Mg2ZnGe (Cmcm)

This crystal was derived from Na2ZnGe (Cmcm) by replacing Na by Mg.

Method
PBE: plane-wave DFT (VASP), gave the structure
SevenNet-0: machine-learned potential, relaxed for itself

Computing times, on virtual CPUs of a shared server
Method | k-points | One run
PBE (VASP) | 6×6×7 | 2.8 min on 1 CPU
SevenNet-0 | n/a | under 1 s on 1 CPU
One run is the wall time to compute the 8-atom cell from scratch, at fixed geometry with those k-points, plus any analysis of its bands, orbitals and charges, which differs between methods.

The density of states is a broadened average over interpolated bands, and can be 20% or more from the value at the Fermi level itself. In a related crystal, the density of states at E_F still moved on a denser k-mesh.

Properties
Property | Method and value
Formation energy (eV/atom) | PBE gives −0.087, SevenNet-0 gives −0.123
Volume per atom (Å³) | PBE gives 19.22, SevenNet-0 gives 18.88
Bulk modulus (GPa) | SevenNet-0 gives 54
Density of states at E_F (states/eV per atom) | PBE gives 0.33

It has no band gap in PBE.

Stability
At 0 K, SevenNet-0 finds no imaginary vibration in a supercell of 64 atoms.

Structure
Orthorhombic, Cmcm (No. 63), with a = 8.543 Å, b = 6.528 Å, c = 5.515 Å
Mg 8g (0.192, 0.166, 1/4)
Zn 4b (0, 1/2, 0)
Ge 4c (0, 0.172, 3/4)